Relaxed structures: Nb3Sn

In Nb3Sn, one Sn atom in 8 was replaced by Ga, Ge or Sb. All runs used one cell of 32 atoms, in which the atoms and the lattice relaxed.

Nb3Sn (Pm-3n), relaxed in r2SCAN+rVV10+SOC:
{"group": "Pm-3n", "cell": {"a": 5.289}, "sites": [["Nb", "6d", 0, 0.25, 0.5], ["Sn", "2a", 0, 0, 0]]}

Ga substituting for Sn in Nb3Sn (Pm-3n), 1 in 8, relaxed in r2SCAN:
{"group": "Im-3", "cell": {"a": 10.575}, "sites": [["Ga", "2a", 0, 0, 0], ["Nb", "24g", 0, 0.1224, 0.2436], ["Nb", "24g", 0, 0.3752, 0.2508], ["Sn", "6b", 0, 0, 0.5], ["Sn", "8c", 0.25, 0.25, 0.25]]}

Ga substituting for Sn in Nb3Sn (Pm-3n), 1 in 8, relaxed in PBEsol:
{"group": "Im-3", "cell": {"a": 10.485}, "sites": [["Ga", "2a", 0, 0, 0], ["Nb", "24g", 0, 0.1225, 0.2438], ["Nb", "24g", 0, 0.3756, 0.2506], ["Sn", "6b", 0, 0, 0.5], ["Sn", "8c", 0.25, 0.25, 0.25]]}

Ga substituting for Sn in Nb3Sn (Pm-3n), 1 in 8, relaxed in r2SCAN+rVV10+SOC:
{"group": "Im-3", "cell": {"a": 10.545}, "sites": [["Ga", "2a", 0, 0, 0], ["Nb", "24g", 0, 0.1226, 0.2441], ["Nb", "24g", 0, 0.3749, 0.2507], ["Sn", "6b", 0, 0, 0.5], ["Sn", "8c", 0.25, 0.25, 0.25]]}

Ga substituting for Sn in Nb3Sn (Pm-3n), 1 in 8, relaxed in HSE06:
{"group": "Im-3", "cell": {"a": 10.534}, "sites": [["Ga", "2a", 0, 0, 0], ["Nb", "24g", 0, 0.122, 0.2428], ["Nb", "24g", 0, 0.375, 0.2515], ["Sn", "6b", 0, 0, 0.5], ["Sn", "8c", 0.25, 0.25, 0.25]]}

Ga substituting for Sn in Nb3Sn (Pm-3n), 1 in 8, relaxed in HISS:
{"group": "Im-3", "cell": {"a": 10.524}, "sites": [["Ga", "2a", 0, 0, 0], ["Nb", "24g", 0, 0.1224, 0.2436], ["Nb", "24g", 0, 0.3739, 0.2513], ["Sn", "6b", 0, 0, 0.5], ["Sn", "8c", 0.25, 0.25, 0.25]]}

Ge substituting for Sn in Nb3Sn (Pm-3n), 1 in 8, relaxed in r2SCAN:
{"group": "Im-3", "cell": {"a": 10.571}, "sites": [["Ge", "2a", 0, 0, 0], ["Nb", "24g", 0, 0.1226, 0.2429], ["Nb", "24g", 0, 0.3757, 0.251], ["Sn", "6b", 0, 0, 0.5], ["Sn", "8c", 0.25, 0.25, 0.25]]}

Ge substituting for Sn in Nb3Sn (Pm-3n), 1 in 8, relaxed in PBEsol:
{"group": "Im-3", "cell": {"a": 10.481}, "sites": [["Ge", "2a", 0, 0, 0], ["Nb", "24g", 0, 0.1225, 0.243], ["Nb", "24g", 0, 0.3761, 0.2509], ["Sn", "6b", 0, 0, 0.5], ["Sn", "8c", 0.25, 0.25, 0.25]]}

Ge substituting for Sn in Nb3Sn (Pm-3n), 1 in 8, relaxed in r2SCAN+rVV10+SOC:
{"group": "Im-3", "cell": {"a": 10.54}, "sites": [["Ge", "2a", 0, 0, 0], ["Nb", "24g", 0, 0.1226, 0.2432], ["Nb", "24g", 0, 0.3755, 0.251], ["Sn", "6b", 0, 0, 0.5], ["Sn", "8c", 0.25, 0.25, 0.25]]}

Ge substituting for Sn in Nb3Sn (Pm-3n), 1 in 8, relaxed in HSE06:
{"group": "Im-3", "cell": {"a": 10.53}, "sites": [["Ge", "2a", 0, 0, 0], ["Nb", "24g", 0, 0.1224, 0.2419], ["Nb", "24g", 0, 0.3756, 0.2517], ["Sn", "6b", 0, 0, 0.5], ["Sn", "8c", 0.25, 0.25, 0.25]]}

Ge substituting for Sn in Nb3Sn (Pm-3n), 1 in 8, relaxed in HISS:
{"group": "Im-3", "cell": {"a": 10.519}, "sites": [["Ge", "2a", 0, 0, 0], ["Nb", "24g", 0, 0.1229, 0.2422], ["Nb", "24g", 0, 0.3749, 0.2516], ["Sn", "6b", 0, 0, 0.5], ["Sn", "8c", 0.25, 0.25, 0.25]]}

Sb substituting for Sn in Nb3Sn (Pm-3n), 1 in 8, relaxed in r2SCAN:
{"group": "Im-3", "cell": {"a": 10.603}, "sites": [["Nb", "24g", 0, 0.1245, 0.2491], ["Nb", "24g", 0, 0.3759, 0.2503], ["Sb", "2a", 0, 0, 0], ["Sn", "6b", 0, 0, 0.5], ["Sn", "8c", 0.25, 0.25, 0.25]]}

Sb substituting for Sn in Nb3Sn (Pm-3n), 1 in 8, relaxed in PBEsol:
{"group": "Im-3", "cell": {"a": 10.513}, "sites": [["Nb", "24g", 0, 0.1242, 0.2492], ["Nb", "24g", 0, 0.3762, 0.2503], ["Sb", "2a", 0, 0, 0], ["Sn", "6b", 0, 0, 0.5], ["Sn", "8c", 0.25, 0.25, 0.25]]}

Sb substituting for Sn in Nb3Sn (Pm-3n), 1 in 8, relaxed in r2SCAN+rVV10+SOC:
{"group": "Im-3", "cell": {"a": 10.573}, "sites": [["Nb", "24g", 0, 0.1246, 0.2492], ["Nb", "24g", 0, 0.3758, 0.2503], ["Sb", "2a", 0, 0, 0], ["Sn", "6b", 0, 0, 0.5], ["Sn", "8c", 0.25, 0.25, 0.25]]}

Sb substituting for Sn in Nb3Sn (Pm-3n), 1 in 8, relaxed in HSE06:
{"group": "Im-3", "cell": {"a": 10.561}, "sites": [["Nb", "24g", 0, 0.1249, 0.2484], ["Nb", "24g", 0, 0.3757, 0.2506], ["Sb", "2a", 0, 0, 0], ["Sn", "6b", 0, 0, 0.5], ["Sn", "8c", 0.25, 0.25, 0.25]]}

Sb substituting for Sn in Nb3Sn (Pm-3n), 1 in 8, relaxed in HISS:
{"group": "Im-3", "cell": {"a": 10.551}, "sites": [["Nb", "24g", 0, 0.1251, 0.2483], ["Nb", "24g", 0, 0.3755, 0.2506], ["Sb", "2a", 0, 0, 0], ["Sn", "6b", 0, 0, 0.5], ["Sn", "8c", 0.25, 0.25, 0.25]]}
